MgAg2MoSe4 (I-4)

This crystal was built from MgAg2TiSe4 (I-4) by replacing Ti by Mo.

Method
Structure relaxed by HSE06 in our DFT code. Also run on that structure: PBEsol+SOC (VASP). Relaxed separately: r2SCAN (our DFT code) and the machine-learned potential PET-OMat-S.

Computing times, on virtual CPUs of a shared AMD EPYC server
Method | k-points | One run
HSE06 (our DFT code) | 3×3×3 | 94 s on 2 CPUs
r2SCAN (our DFT code) | 6×6×6 | 1.7 min on 2 CPUs
PBEsol+SOC (VASP) | 6×6×6 | not given
r2SCAN+D3(BJ) (our DFT code) | 6×6×6 | 1.8 min on 2 CPUs
HSE12s (our DFT code) | 3×3×3 | 2 min on 2 CPUs
PET-OMat-S | n/a | under 1 s on 1 CPU
PBEsol+DMFT (w2dynamics) | 6×6×6 | not given
One run is the wall time to compute the 8-atom cell from scratch, at fixed geometry with those k-points, plus any analysis of its bands, orbitals and charges, which differs between methods. Semilocal runs correct the energies, forces and stresses of HSE06 (our DFT code) and HSE12s (our DFT code) for a coarse k-mesh, and a single run's time leaves them out. DMFT's k-points and times are for primitive cells, which can have fewer atoms, and one run covers its bands and all the iterations of its loop.

The HSE06 k-mesh is coarse, which can put its gap about 0.05 eV off. Bulk MgAg2MoSe4 was computed with parallel spins. At its relaxed geometry under PBEsol, the lower of two antiparallel starts ends about 45 meV per magnetic atom lower, so the moment, gap and stability given are not the ground state's.

Properties
Property | HSE06 | r2SCAN | PBEsol+SOC | PET-OMat-S
Band gap (eV) | 1.41 | 0.76 | 0.00 | n/a
Formation energy (eV/atom) | −0.476 | −0.471 | n/a | −0.338
Spin moment per atom (μB) | 0.25 | 0.25 | 0.24 | n/a
Volume per atom (Å³) | 26.57 | 26.29 | n/a | 26.88
Bulk modulus (GPa) | 48 | 52 | n/a | 49
Harmonic-mean hole mass (m_e) | 1.13 | 1.23 | n/a | n/a
Shear modulus (GPa) | 13 | 12 | n/a | 14

Dynamical mean-field theory (PBEsol+DMFT in w2dynamics; U = 3.2 eV and J = 0.53 eV on Mo d; a static U of 3 eV on Se p) describes the paramagnet at 600 K. Such results depend on U and J, and a gap is typically 0.6 eV off. The paramagnet is an insulator, whose states are 56% Mo d just below the gap and 63% just above. It has a gap of about 0.4 eV and unscreened d moments of up to 1.8 μB.

Stability
At 0 K, PBEsol in our DFT code finds no imaginary vibration at the zone centre.

Structure
The crystal is tetragonal (I-4). Its primitive cell in POSCAR format:
MgAg2MoSe4
1.0
-3.0252 3.0252 5.8062
3.0252 -3.0252 5.8062
3.0252 3.0252 -5.8062
Mg Mo Se Ag
1 1 4 2
Direct
0.5 0.5 0
0.75 0.25 0.5
0.4037 0.8921 0.0367
0.1079 0.1446 0.5116
0.8554 0.367 0.9633
0.633 0.5963 0.4884
0 0 0
0.25 0.75 0.5

Mg has 4 Se at 2.58 Å; Ag has 4 Se at 2.66 to 2.69 Å; Mo has 4 Se at 2.43 Å.